Relaxed structures: Pt7Cu4

One point defect at a time was put into Pt7Cu4: Cu vacancy (site 1 of 2); Pt vacancy (site 2 of 4); Cu-on-Pt antisite (site 2 of 4). The perfect cell has 33 atoms. Its lattice was held, and the atoms relaxed.

Pt7Cu4 (P-1), relaxed in PBEsol:
{"group": "P-1", "cell": {"a": 4.648, "b": 4.692, "c": 7.125, "alpha": 96.46, "beta": 90.02, "gamma": 99.38}, "sites": [["Cu", "2i", 0.0919, 0.5448, 0.1825], ["Cu", "2i", 0.1806, 0.0909, 0.3649], ["Pt", "1a", 0, 0, 0], ["Pt", "2i", 0.2668, 0.6365, 0.5439], ["Pt", "2i", 0.3603, 0.1803, 0.7247], ["Pt", "2i", 0.4535, 0.7248, 0.9072]]}

A neutral Cu vacancy (site 1 of 2) in Pt7Cu4 (P-1), 33-atom cell, relaxed in r2SCAN:
32
Lattice="-5.4468 -4.6545 0.0075 -0.7615 -3.8291 7.1252 -8.5731 4.651 -0.0012" pbc="T T T"
Pt -9.351 0.001 0.008
Pt -4.675 -0.016 0.014
Pt -11.687 -1.2 0.674
Pt -6.989 -1.21 0.674
Pt -2.35 -1.211 0.666
Cu -9.336 -2.386 1.311
Cu -8.564 2.27 1.307
Pt -6.965 -3.58 1.945
Pt -10.918 1.08 1.955
Pt -6.207 1.056 1.965
Cu -4.67 -4.757 2.606
Cu -8.57 -0.119 2.607
Cu -3.888 -0.137 2.597
Pt -6.165 -1.339 3.223
Pt -1.529 -1.314 3.236
Pt -10.869 -1.31 3.253
Pt -13.264 -2.512 3.89
Pt -8.577 -2.514 3.876
Pt -3.913 -2.514 3.875
Cu -10.885 -3.71 4.523
Cu -6.212 -3.709 4.514
Cu -10.116 0.947 4.518
Pt -8.565 -4.897 5.173
Pt -3.905 -4.897 5.18
Pt -7.785 -0.245 5.161
Cu -5.447 -1.452 5.823
Cu -10.123 -1.449 5.823
Cu -6.217 -6.101 5.85
Pt -12.464 -2.626 6.486
Pt -7.777 -2.631 6.469
Pt -3.097 -2.627 6.473
Pt -6.206 -8.479 7.129

A neutral Cu vacancy (site 1 of 2) in Pt7Cu4 (P-1), 33-atom cell, relaxed in PBEsol:
32
Lattice="-5.4146 -4.6274 0.0115 -0.7602 -3.8091 7.0832 -8.53 4.6328 0.0052" pbc="T T T"
Pt -9.3 0.005 0.015
Pt -4.649 -0.014 0.017
Pt -11.624 -1.187 0.678
Pt -6.95 -1.202 0.675
Pt -2.339 -1.203 0.666
Cu -9.286 -2.371 1.306
Cu -8.523 2.262 1.302
Pt -6.929 -3.557 1.941
Pt -10.864 1.081 1.952
Pt -6.179 1.055 1.958
Cu -4.646 -4.731 2.589
Cu -8.528 -0.112 2.592
Cu -3.871 -0.132 2.579
Pt -10.814 -1.299 3.243
Pt -6.138 -1.327 3.21
Pt -1.523 -1.308 3.22
Pt -3.893 -2.496 3.85
Pt -13.192 -2.489 3.875
Pt -8.531 -2.495 3.859
Cu -10.826 -3.685 4.51
Cu -6.177 -3.686 4.498
Cu -10.064 0.947 4.503
Pt -8.518 -4.868 5.147
Pt -3.881 -4.869 5.15
Pt -7.745 -0.239 5.136
Cu -6.182 -6.065 5.822
Cu -10.07 -1.432 5.8
Cu -5.419 -1.44 5.795
Pt -7.738 -2.612 6.436
Pt -3.084 -2.612 6.435
Pt -12.401 -2.603 6.456
Pt -6.173 -8.43 7.093

A neutral Pt vacancy (site 2 of 4) in Pt7Cu4 (P-1), 33-atom cell, relaxed in r2SCAN:
32
Lattice="-5.4468 -4.6545 0.0075 -0.7615 -3.8291 7.1252 -8.5731 4.651 -0.0012" pbc="T T T"
Pt -0.008 0.005 0
Pt -11.678 -1.197 0.679
Pt -6.986 -1.222 0.652
Pt -2.351 -1.193 0.673
Cu -9.322 -2.393 1.311
Cu -4.647 -2.382 1.339
Cu -8.577 2.264 1.306
Pt -6.949 -3.587 1.995
Pt -10.921 1.089 2
Pt -6.203 1.06 1.965
Cu -4.653 -4.748 2.634
Cu -3.893 -0.159 2.621
Cu -8.561 -0.129 2.607
Pt -10.874 -1.296 3.266
Pt -6.131 -1.34 3.266
Pt -1.574 -1.333 3.259
Pt -13.269 -2.505 3.88
Pt -8.579 -2.519 3.886
Cu -10.885 -3.721 4.52
Cu -6.193 -3.699 4.516
Cu -10.148 0.971 4.514
Pt -8.613 -4.955 5.14
Pt -3.899 -4.842 5.142
Pt -7.787 -0.245 5.163
Cu -6.233 -6.093 5.805
Cu -5.429 -1.473 5.783
Cu -10.125 -1.441 5.827
Pt -3.114 -2.629 6.423
Pt -12.452 -2.629 6.478
Pt -7.77 -2.633 6.469
Pt -10.101 -3.843 7.124
Pt -5.427 -3.817 7.106

A neutral Pt vacancy (site 2 of 4) in Pt7Cu4 (P-1), 33-atom cell, relaxed in PBEsol:
32
Lattice="-5.4146 -4.6274 0.0115 -0.7602 -3.8091 7.0832 -8.53 4.6328 0.0052" pbc="T T T"
Pt -11.617 -1.185 0.682
Pt -6.951 -1.211 0.655
Pt -2.335 -1.187 0.669
Cu -9.275 -2.377 1.305
Cu -4.622 -2.37 1.333
Cu -8.534 2.258 1.302
Pt -6.92 -3.565 1.984
Pt -10.866 1.089 1.997
Pt -6.176 1.058 1.959
Cu -4.632 -4.72 2.615
Cu -3.875 -0.154 2.602
Cu -8.519 -0.121 2.594
Pt -1.569 -1.325 3.242
Pt -10.818 -1.287 3.254
Pt -6.103 -1.332 3.252
Pt -13.198 -2.481 3.865
Pt -8.531 -2.5 3.867
Cu -10.826 -3.694 4.507
Cu -6.159 -3.678 4.497
Cu -10.093 0.97 4.5
Pt -8.563 -4.92 5.116
Pt -3.874 -4.818 5.113
Pt -7.744 -0.238 5.136
Cu -6.197 -6.055 5.78
Cu -5.402 -1.46 5.761
Cu -10.07 -1.426 5.802
Pt -12.387 -2.605 6.447
Pt -7.731 -2.616 6.434
Pt -3.1 -2.612 6.387
Pt -6.182 -8.429 7.093
Pt -10.052 -3.815 7.092
Pt -5.401 -3.798 7.07

A neutral Cu-on-Pt antisite (site 2 of 4) in Pt7Cu4 (P-1), 33-atom cell, relaxed in r2SCAN:
33
Lattice="-5.4468 -4.6545 0.0075 -0.7615 -3.8291 7.1252 -8.5731 4.651 -0.0012" pbc="T T T"
Pt -5.451 -4.651 0.007
Pt -11.679 -1.201 0.677
Pt -6.996 -1.216 0.658
Pt -2.341 -1.197 0.657
Cu -9.327 -2.389 1.31
Cu -4.653 -2.385 1.322
Cu -8.575 2.265 1.307
Pt -6.97 -3.588 1.981
Pt -10.92 1.082 1.991
Pt -6.207 1.056 1.965
Cu -4.662 -4.752 2.623
Cu -8.563 -0.128 2.605
Cu -3.889 -0.14 2.607
Pt -10.867 -1.312 3.258
Pt -6.136 -1.343 3.267
Pt -1.551 -1.326 3.252
Pt -13.261 -2.511 3.879
Pt -8.578 -2.514 3.887
Cu -3.897 -2.517 3.888
Cu -10.889 -3.714 4.524
Cu -6.208 -3.705 4.521
Cu -10.123 0.955 4.519
Pt -8.602 -4.929 5.145
Pt -3.904 -4.855 5.14
Pt -7.787 -0.246 5.165
Cu -6.227 -6.094 5.814
Cu -5.441 -1.46 5.811
Cu -10.124 -1.445 5.825
Pt -3.111 -2.625 6.44
Pt -12.454 -2.627 6.473
Pt -7.776 -2.631 6.474
Pt -10.107 -3.836 7.127
Pt -5.433 -3.824 7.117

A neutral Cu-on-Pt antisite (site 2 of 4) in Pt7Cu4 (P-1), 33-atom cell, relaxed in PBEsol:
33
Lattice="-5.4146 -4.6274 0.0115 -0.7602 -3.8091 7.0832 -8.53 4.6328 0.0052" pbc="T T T"
Pt -5.419 -4.623 0.011
Pt -11.617 -1.188 0.68
Pt -6.959 -1.205 0.66
Pt -2.326 -1.191 0.656
Cu -9.28 -2.373 1.305
Cu -4.628 -2.372 1.317
Cu -8.531 2.259 1.302
Pt -6.937 -3.566 1.972
Pt -10.861 1.081 1.987
Pt -6.179 1.056 1.959
Cu -4.639 -4.725 2.606
Cu -8.52 -0.121 2.592
Cu -3.872 -0.138 2.591
Pt -10.812 -1.3 3.248
Pt -1.544 -1.318 3.236
Pt -6.112 -1.332 3.252
Pt -13.191 -2.488 3.864
Pt -8.532 -2.495 3.867
Cu -3.879 -2.502 3.865
Cu -10.829 -3.688 4.511
Cu -6.173 -3.683 4.502
Cu -10.072 0.956 4.504
Pt -8.552 -4.896 5.122
Pt -3.879 -4.832 5.114
Pt -7.747 -0.239 5.138
Cu -6.192 -6.057 5.789
Cu -10.07 -1.429 5.8
Cu -5.413 -1.448 5.784
Pt -12.389 -2.605 6.442
Pt -7.737 -2.613 6.438
Pt -3.097 -2.61 6.404
Pt -10.056 -3.809 7.093
Pt -5.406 -3.804 7.081
